Zr2CrZn3 (R-3m)

This crystal was derived from Zr2MnZn3 (R-3m) by replacing Mn by Cr.

PBEsol: plane-wave DFT (our DFT code), gave the structure
MACE-MPA-0: machine-learned potential, relaxed for itself
r2SCAN: meta-GGA DFT (GPAW), at the PBEsol geometry

Computing times, on virtual CPUs of a shared AMD EPYC server
Method | k-points | One run
PBEsol (our DFT code) | 7×7×7 | 90 s on 1 CPU
OFR2 (VASP) | 7×7×7 | not given
r2SCAN (GPAW) | 7×7×7 | not given
MACE-MPA-0 | n/a | under 1 s on 1 CPU
PBEsol+DMFT (w2dynamics) | 10×10×10 | not given
One run is the wall time to compute the 12-atom cell from scratch, at fixed geometry with those k-points, plus any analysis of its bands, orbitals and charges, which differs between methods. DMFT's k-points and times are for primitive cells, which can have fewer atoms, and one run covers its bands and all the iterations of its loop.

The density of states is a broadened average over interpolated bands, and can be 20% or more from the value at the Fermi level itself. Bulk Zr2CrZn3 was computed with one antiparallel order, which can lower its symmetry. At its relaxed geometry under PBEsol, the parallel order ends about 30 meV per magnetic atom higher, and no other order was tried.

The crystal is trigonal (R-3m). Its 12-atom cell in POSCAR format:
Zr2CrZn3
1.0
-2.5358 -4.3922 0
-2.5358 4.3922 0
0 -2.9281 -8.5408
Cr Zn Zr
2 6 4
Direct
0 0 0
0.5 0.5 0.5
0.25 0.75 0.75
0.75 0.75 0.75
0.25 0.25 0.75
0.75 0.25 0.25
0.25 0.25 0.25
0.75 0.75 0.25
0.1857 0.8143 0.443
0.3143 0.6857 0.057
0.6857 0.3143 0.943
0.8143 0.1857 0.557

Property | PBEsol | MACE-MPA-0 | r2SCAN
Formation energy (eV/atom) | −0.154 | −0.136 | n/a
Volume per atom (Å³) | 15.85 | 16.57 | n/a
Bulk modulus (GPa) | 112 | 93 | n/a
Density of states within 0.4 eV of E_F (states/eV per atom) | 0.96 | n/a | 0.80
Shear modulus (GPa) | 57 | 43 | n/a
Debye temperature from elasticity (K) | 365 | 318 | n/a

It has no band gap in PBEsol, and the states at the Fermi level are mainly Zr d and Cr d. r2SCAN in our DFT code has no result, as its electronic state failed the program's own checks. The hybrid HSE06 in our DFT code has no result, as its electronic state failed the program's own checks. Dynamical mean-field theory (PBEsol+DMFT in w2dynamics; U = 4.5 eV and J = 0.7 eV on Cr d) describes the paramagnet at 600 K. Such results depend on U and J. The paramagnet is a metal whose quasiparticles are damped, so its mass enhancement is rough. It has a mass enhancement of 1.8 and unscreened d moments of up to 1.4 μB.

At 0 K, PBEsol finds no imaginary vibration at the zone centre.